Relaxed structures: In4Ga2As3Sb3

One point defect at a time was put into In4Ga2As3Sb3: Ga-on-As antisite (site 2 of 3); Ga-on-Sb antisite (next to 4 In); Sb vacancy (next to 2 Ga and 2 In). The perfect cell has 24 atoms. Its lattice was held, and the atoms relaxed.

In4Ga2As3Sb3 (Pm), relaxed in PBEsol:
{"group": "Pm", "cell": {"a": 7.546, "b": 4.359, "c": 10.713, "beta": 90.18}, "sites": [["As", "1a", 0.3235, 0, 0.0929], ["As", "1a", 0.6535, 0, 0.4011], ["As", "1b", 0.8468, 0.5, 0.0797], ["Ga", "1a", 0.0022, 0, 0.0165], ["Ga", "1a", 0.3411, 0, 0.3245], ["In", "1a", 0.6656, 0, 0.6482], ["In", "1b", 0.1653, 0.5, 0.6673], ["In", "1b", 0.5014, 0.5, 0.016], ["In", "1b", 0.8238, 0.5, 0.3242], ["Sb", "1a", 0.9947, 0, 0.767], ["Sb", "1b", 0.1777, 0.5, 0.4075], ["Sb", "1b", 0.5043, 0.5, 0.7551]]}

A neutral Ga-on-As antisite (site 2 of 3) in In4Ga2As3Sb3 (Pm), 24-atom cell, relaxed in PBEsol:
24
Lattice="-7.5465 -4.3585 0.0117 7.5465 -4.3585 -0.0117 -0.0166 4.3585 10.7127" pbc="T T T"
Sb -0.003 -4.394 2.485
Sb 3.731 -2.179 2.48
Sb -0.003 0.035 2.485
Sb -3.81 -2.179 2.632
In -1.24 -2.179 3.586
In 2.503 -4.327 3.732
In 6.26 -2.179 3.659
In 2.503 -0.031 3.732
As 2.697 -4.299 6.382
Sb -1.321 -2.179 6.369
As 2.697 -0.06 6.382
Sb 6.37 -2.179 6.468
In -5.944 -2.179 7.315
In 1.344 -2.179 7.276
Ga -2.518 0.028 7.277
Ga 5.029 -0.028 7.266
As -2.511 -0.026 9.746
As 5.035 0.026 9.734
As 1.088 -2.179 9.892
Ga 0.894 2.179 9.929
In -3.966 -2.179 10.327
Ga -0.078 -4.341 10.488
In 3.709 -2.179 10.524
Ga -0.078 -0.017 10.488

A neutral Ga-on-Sb antisite (next to 4 In) in In4Ga2As3Sb3 (Pm), 24-atom cell, relaxed in PBEsol:
24
Lattice="-7.5465 -4.3585 0.0117 7.5465 -4.3585 -0.0117 -0.0166 4.3585 10.7127" pbc="T T T"
Sb 0.061 -4.337 2.507
Ga -3.847 -2.179 2.501
Sb 0.061 -0.022 2.507
Sb 3.669 -2.179 2.636
In -1.276 -6.538 3.525
In -1.4 -2.179 3.535
In 2.61 -4.514 3.795
In -4.936 -4.203 3.807
Sb -1.366 -2.179 6.327
Sb 6.196 -2.179 6.315
As 2.609 -4.362 6.434
As 2.609 0.004 6.434
In 1.31 -2.179 7.22
Ga -2.576 0.002 7.248
Ga 4.97 -0.002 7.237
In 1.311 2.179 7.257
As -2.455 0.01 9.722
As 5.092 -0.01 9.711
As 1.156 -2.179 9.844
As 1.139 2.179 9.873
Ga -0.038 -4.34 10.531
In -3.785 -2.179 10.548
Ga -0.038 -0.019 10.531
In 3.768 -2.179 10.622

A neutral Sb vacancy (next to 2 Ga and 2 In) in In4Ga2As3Sb3 (Pm), 24-atom cell, relaxed in PBEsol:
23
Lattice="-7.5465 -4.3585 0.0117 7.5465 -4.3585 -0.0117 -0.0166 4.3585 10.7127" pbc="T T T"
Sb -0.182 -3.985 2.604
Sb 3.763 -2.179 2.591
Sb -0.182 -0.374 2.604
Sb -3.32 -2.179 2.758
In -1.099 -6.538 3.323
In 2.459 -4.48 3.547
In -5.087 -4.237 3.558
In -1.363 -2.179 5.106
Sb 6.244 -2.179 6.137
As 2.585 -4.373 6.253
As 2.585 0.014 6.253
In 1.285 -2.179 7.133
Ga 4.919 -0.075 7.098
Ga -2.627 0.075 7.109
In -6.22 -2.179 7.198
As -2.428 -0.021 9.603
As 5.119 0.021 9.591
As 1.148 2.179 9.808
As 1.13 -2.179 9.852
In -3.791 -2.179 10.514
In 3.808 -2.179 10.525
Ga -0.046 0.039 10.581
Ga 7.5 -0.039 10.569
